Computed properties of Pb2Zn3HgTe6 (C2/m)

This crystal was built from Pb2Sn3HgTe6 (C2/m) by replacing Sn by Zn.

Method
VASP relaxed the cell in r2SCAN, with PBE PAW potentials (Zn, Te, Hg, Pb_d), a 500 eV cutoff, Gaussian smearing of 0.1 eV. A copy was also relaxed with PBEsol (VASP) and the machine-learned potential PET-OMAD-S.

Computing times, on virtual CPUs of a shared Intel Xeon server
Method | k-points | One run
r2SCAN (VASP) | 7×4×7 | not given
r2SCAN (GPAW) | 7×4×7 | 29 min on 8 CPUs
PBEsol (VASP) | 7×4×7 | not given
PET-OMAD-S | n/a | under 1 s on 1 CPU
One run is the wall time to compute the 12-atom cell from scratch, at fixed geometry with those k-points, plus any analysis of its bands, orbitals and charges, which differs between methods.

A machine-learned potential finds that this structure, once disturbed, distorts and gains at least 78 meV per atom. The density of states is a broadened average over interpolated bands, and can be 20% or more from the value at the Fermi level itself.

Structure
The crystal is monoclinic (C2/m). Its primitive cell in POSCAR format:
Pb2Zn3HgTe6
1.0
4.3012 0 0
0 -2.0665 -8.4078
-2.1506 9.2906 0.2182
Zn Te Hg Pb
3 6 1 2
Direct
0 0.5 0
0.3325 0.1622 0.6649
0.6675 0.8378 0.3351
0.158 0.5978 0.3159
0.842 0.4022 0.6841
0.1747 0.0635 0.3493
0.8253 0.9365 0.6507
0.489 0.2597 0.9779
0.511 0.7403 0.0221
0 0 0
0.3353 0.6698 0.6705
0.6647 0.3302 0.3295

Stability
At 0 K, PET-OMAD-S finds a vibration that is very soft or unstable.

Properties
Formation energy (eV/atom): r2SCAN gives −0.269, PBEsol gives −0.193, PET-OMAD-S gives −0.199
Volume per atom (Å³): r2SCAN gives 27.84, PBEsol gives 26.69, PET-OMAD-S gives 26.62
Density of states within 0.4 eV of E_F (states/eV per atom): r2SCAN gives 0.25, PBEsol gives 0.31

It has no band gap in r2SCAN.